Relaxed structures: MoOSe

Films of MoOSe with (001) faces were cut to different thicknesses. Each has the bulk's composition, and bare surfaces. Indices refer to the conventional cell of the ordered crystal (P213). The in-plane lattice was held at the bulk's, and all atoms relaxed.

The (001) surface of MoOSe (P213), 5.6 Å film, relaxed in PBEsol (doubtful: the cells may differ in a second way, such as a distortion that only some of them made, so their differences needn't come from the stated change):
12
Lattice="5.5621 0 0 0 5.5621 0 0 0 17.909" pbc="T T F"
Se 2.106 1.194 6.982
O 5.548 3.351 7.118
Se 2.926 3.968 7.706
Mo 0.595 4.941 7.831
O 4.955 0.92 8.058
Mo 0.556 2.389 8.771
Mo 3.337 0.392 9.138
O 2.174 1.861 9.851
Mo 3.377 3.402 10.078
Se 0.144 4.375 10.203
O 2.767 4.992 10.791
Se 4.887 1.587 10.927

The (001) surface of MoOSe (P213), 11.1 Å film, relaxed in PBEsol (doubtful: the cells may differ in a second way, such as a distortion that only some of them made, so their differences needn't come from the stated change):
24
Lattice="5.5621 0 0 0 5.5621 0 0 0 23.4711" pbc="T T F"
O 0.414 3.775 6.611
Se 1.991 1.414 7.018
Mo 0.203 5.316 7.584
O 4.683 1.398 7.981
Se 3.526 4.245 7.958
Mo 0.39 2.941 8.419
Mo 3.212 0.843 9.313
O 1.774 2.172 9.713
Se 1.031 5.013 9.869
Se 4.574 2.563 10.684
O 3.762 5.143 10.782
Mo 2.249 2.312 11.648
Mo 5.03 0.469 11.823
O 0.981 3.2 12.689
Se 1.792 0.218 12.787
Se 3.812 3.33 13.602
O 4.556 0.609 13.758
Mo 0.431 1.938 14.158
Mo 3.171 5.402 15.052
O 1.902 1.383 15.49
Se 0.745 4.098 15.514
Mo 2.985 3.027 15.887
Se 4.772 1.367 16.453
O 3.195 4.568 16.86
